Computed properties of Ca2ScTaO6 (Fm-3m)

Ca2ScTaO6 was built from Ba2LaTaO6 (C2/m) by replacing La by Sc, then replacing Ba by Ca.

How was it computed?
The geometry is from HSE06 (VASP, 520 eV cutoff) under symmetry constraints. Values from r2SCAN (VASP) follow a separate relaxation.

Computing times, on virtual CPUs of a shared Intel Xeon server
Method | k-points | One run
HSE06 (VASP) | 4×4×4 | not given
r2SCAN (VASP) | 5×5×5 | not given
rSCAN (GPAW) | 5×5×5 | 16 min on 4 CPUs
RS-DDH (VASP) | 3×3×3 | not given
G0W0@PBE (ABINIT) | 3×3×3 | not given
QSGW (VASP) | 2×2×2 | not given
G0W0+BSE (VASP) | 5×5×5 | not given
One run is the wall time to compute the 10-atom cell from scratch, at fixed geometry with those k-points, plus any analysis of its bands, orbitals and charges, which differs between methods. One run of RS-DDH (VASP) leaves out the run for its permittivity. Semilocal runs correct the energies, forces and stresses of HSE06 (VASP) for a coarse k-mesh, and a single run's time leaves them out. The time of a method with +BSE in its name includes its semilocal bands and screening, but not the run whose gap it borrows.

A machine-learned potential finds that this structure, once disturbed, distorts and gains at least 132 meV per atom.

What does the calculation predict?
Property | HSE06 | r2SCAN
Band gap (eV) | 4.76 | 3.71
Formation energy (eV/atom) | −3.232 | −3.393
Volume per atom (Å³) | 12.86 | 12.91
Harmonic-mean electron mass (m_e) | n/a | 0.564

In HSE06 the gap is direct; the valence edge is mainly O p; the conduction edge is mainly Ta d and Sc d. QSGW tends to overestimate gaps. The self-consistent QSGW in the program VASP gives a band gap of 6.27 eV. Excitons were added by the Bethe-Salpeter equation (G0W0+BSE, in VASP), on PBEsol bands moved rigidly to the gap of G0W0@PBE. The equation's k-mesh and limited bands can put its refractive index 5% off, or 10% near the absorption edge. Too narrow a borrowed gap puts the excitons too low by as much, and an index too high. In G0W0+BSE, the mean refractive index at 589 nm is 2.18.

What has been measured?
A sample of this composition has been made, with a cell that fits P21/c (Barnes et al., 2006).

What is known of its stability?
At 0 K, PBEsol in the program Quantum ESPRESSO finds a vibration that is very soft or unstable.

Where are the atoms?
The crystal is cubic (Fm-3m). Its primitive cell in JSON:
{"lattice_angstrom": [[4.906, -2.8325, 0.0204], [4.906, 2.8325, 0.0204], [-3.2899, 0.0, 4.6119]], "species": ["O", "O", "O", "O", "O", "O", "Ca", "Ca", "Sc", "Ta"], "fractional": [[0.2554, 0.2554, 0.2554], [0.7446, 0.7446, 0.7446], [0.7446, 0.2554, 0.2554], [0.2554, 0.7446, 0.7446], [0.7446, 0.2554, 0.7446], [0.2554, 0.7446, 0.2554], [0.25, 0.25, 0.75], [0.75, 0.75, 0.25], [0.0, 0.0, 0.0], [0.5, 0.5, 0.5]]}